Relaxed structures: RuNi4

One point defect at a time was put into RuNi4: Ni vacancy; C interstitial. The perfect cell has 30 atoms. Its lattice was held, and the atoms relaxed.

RuNi4 (I4/m), relaxed in PBEsol:
{"group": "I4/m", "cell": {"a": 5.593, "c": 3.501}, "sites": [["Ni", "8h", 0.1025, 0.3007, 0.5], ["Ru", "2a", 0, 0, 0]]}

RuNi4 (I4/m), relaxed in r2SCAN+rVV10:
{"group": "I4/m", "cell": {"a": 5.591, "c": 3.498}, "sites": [["Ni", "8h", 0.1023, 0.6989, 0.5], ["Ru", "2a", 0, 0, 0]]}

A neutral Ni vacancy in RuNi4 (I4/m), 30-atom cell, relaxed in r2SCAN:
29
Lattice="2.8042 -2.8042 -5.2651 2.8042 -2.8042 5.2651 -5.6084 -5.6084 0" pbc="T T T"
Ni -2.205 -6.724 -3.537
Ru -0.007 -5.625 -3.523
Ni 2.242 -4.493 -3.508
Ru -2.802 -8.404 -1.756
Ni -0.575 -7.291 -1.761
Ni 3.928 -5.028 -1.757
Ni 0.561 -3.938 -1.777
Ni -3.919 -6.161 -1.733
Ni 1.685 -6.19 -1.747
Ni -1.724 -5.036 -1.731
Ni -1.101 -8.983 0
Ni 1.145 -7.856 0
Ni -2.236 -6.711 0
Ni 3.409 -6.721 0
Ru -5.584 -5.591 0
Ru -0.012 -5.603 0
Ni 2.229 -4.493 0
Ni -1.161 -3.396 0
Ni 1.106 -2.236 0
Ni -3.919 -6.161 1.733
Ni 1.685 -6.19 1.747
Ni -1.724 -5.036 1.731
Ru -2.802 -8.404 1.756
Ni -0.575 -7.291 1.761
Ni 3.928 -5.028 1.757
Ni 0.561 -3.938 1.777
Ni -2.205 -6.724 3.537
Ru -0.007 -5.625 3.523
Ni 2.242 -4.493 3.508

A neutral Ni vacancy in RuNi4 (I4/m), 30-atom cell, relaxed in PBEsol:
29
Lattice="2.7964 -2.7964 -5.2511 2.7964 -2.7964 5.2511 -5.5927 -5.5927 0" pbc="T T T"
Ni -2.197 -6.707 -3.527
Ru -0.007 -5.61 -3.517
Ni 2.232 -4.479 -3.499
Ru -2.795 -8.38 -1.752
Ni -0.575 -7.27 -1.757
Ni 3.918 -5.012 -1.752
Ni 0.562 -3.927 -1.771
Ni 1.679 -6.174 -1.744
Ni -3.909 -6.146 -1.731
Ni -1.715 -5.022 -1.726
Ni -1.101 -8.958 0
Ni 1.138 -7.834 0
Ni -2.228 -6.693 0
Ni 3.399 -6.704 0
Ru -5.565 -5.573 0
Ru -0.011 -5.589 0
Ni 2.221 -4.478 0
Ni -1.158 -3.389 0
Ni 1.104 -2.226 0
Ni 1.679 -6.174 1.744
Ni -3.909 -6.146 1.731
Ni -1.715 -5.022 1.726
Ru -2.795 -8.38 1.752
Ni -0.575 -7.27 1.757
Ni 3.918 -5.012 1.752
Ni 0.562 -3.927 1.771
Ni -2.197 -6.707 3.527
Ru -0.007 -5.61 3.517
Ni 2.232 -4.479 3.499

A neutral Ni vacancy in RuNi4 (I4/m), 30-atom cell, relaxed in r2SCAN+rVV10:
29
Lattice="2.7953 -2.7953 -5.2464 2.7953 -2.7953 5.2464 -5.5906 -5.5906 0" pbc="T T T"
Ni -2.198 -6.702 -3.525
Ru -0.006 -5.61 -3.513
Ni 2.235 -4.479 -3.495
Ni -0.574 -7.269 -1.754
Ni 3.915 -5.011 -1.751
Ni 0.559 -3.925 -1.771
Ru -2.794 -8.377 -1.749
Ni 1.681 -6.171 -1.742
Ni -3.905 -6.14 -1.726
Ni -1.72 -5.021 -1.724
Ni -1.098 -8.953 0
Ni 1.14 -7.833 0
Ni -2.231 -6.685 0
Ni 3.399 -6.699 0
Ru -5.565 -5.572 0
Ru -0.011 -5.586 0
Ni 2.222 -4.48 0
Ni -1.155 -3.386 0
Ni 1.101 -2.229 0
Ru -2.794 -8.377 1.749
Ni 1.681 -6.171 1.742
Ni -3.905 -6.14 1.726
Ni -1.72 -5.021 1.724
Ni -0.574 -7.269 1.754
Ni 3.915 -5.011 1.751
Ni 0.559 -3.925 1.771
Ni -2.198 -6.702 3.525
Ru -0.006 -5.61 3.513
Ni 2.235 -4.479 3.495

A neutral C interstitial in RuNi4 (I4/m), 30-atom cell, relaxed in r2SCAN:
{"group": "C2/m", "cell": {"a": 7.931, "b": 10.53, "c": 7.931, "beta": 90.0}, "sites": [["C", "2c", 0, 0, 0.5], ["Ni", "4i", 0.0965, 0.5, 0.2012], ["Ni", "4i", 0.1064, 0, 0.7096], ["Ni", "4i", 0.2026, 0.5, 0.9048], ["Ni", "4i", 0.2078, 0, 0.3917], ["Ni", "8j", 0.0982, 0.1688, 0.1977], ["Ni", "8j", 0.1028, 0.335, 0.706], ["Ni", "8j", 0.2018, 0.167, 0.9021], ["Ni", "8j", 0.2023, 0.3336, 0.3965], ["Ru", "2a", 0, 0, 0], ["Ru", "2d", 0, 0.5, 0.5], ["Ru", "4g", 0, 0.3343, 0], ["Ru", "4h", 0, 0.1829, 0.5]]}

A neutral C interstitial in RuNi4 (I4/m), 30-atom cell, relaxed in PBEsol:
{"group": "C2/m", "cell": {"a": 7.909, "b": 10.502, "c": 7.909, "beta": 90.0}, "sites": [["C", "2c", 0, 0, 0.5], ["Ni", "4i", 0.0963, 0.5, 0.2014], ["Ni", "4i", 0.1062, 0, 0.7097], ["Ni", "4i", 0.2028, 0.5, 0.9051], ["Ni", "4i", 0.2079, 0, 0.3919], ["Ni", "8j", 0.098, 0.1687, 0.1979], ["Ni", "8j", 0.1025, 0.335, 0.7059], ["Ni", "8j", 0.2019, 0.167, 0.9022], ["Ni", "8j", 0.2025, 0.3338, 0.3969], ["Ru", "2a", 0, 0, 0], ["Ru", "2d", 0, 0.5, 0.5], ["Ru", "4g", 0, 0.3342, 0], ["Ru", "4h", 0, 0.1826, 0.5]]}

A neutral C interstitial in RuNi4 (I4/m), 30-atom cell, relaxed in r2SCAN+rVV10:
{"group": "C2/m", "cell": {"a": 7.906, "b": 10.493, "c": 7.906, "beta": 90.0}, "sites": [["C", "2c", 0, 0, 0.5], ["Ni", "4i", 0.0967, 0.5, 0.2013], ["Ni", "4i", 0.1065, 0, 0.7098], ["Ni", "4i", 0.2027, 0.5, 0.9047], ["Ni", "4i", 0.2079, 0, 0.3916], ["Ni", "8j", 0.0982, 0.1687, 0.1979], ["Ni", "8j", 0.1028, 0.3351, 0.7061], ["Ni", "8j", 0.2019, 0.167, 0.9021], ["Ni", "8j", 0.2026, 0.3338, 0.3964], ["Ru", "2a", 0, 0, 0], ["Ru", "2d", 0, 0.5, 0.5], ["Ru", "4g", 0, 0.3343, 0], ["Ru", "4h", 0, 0.1832, 0.5]]}
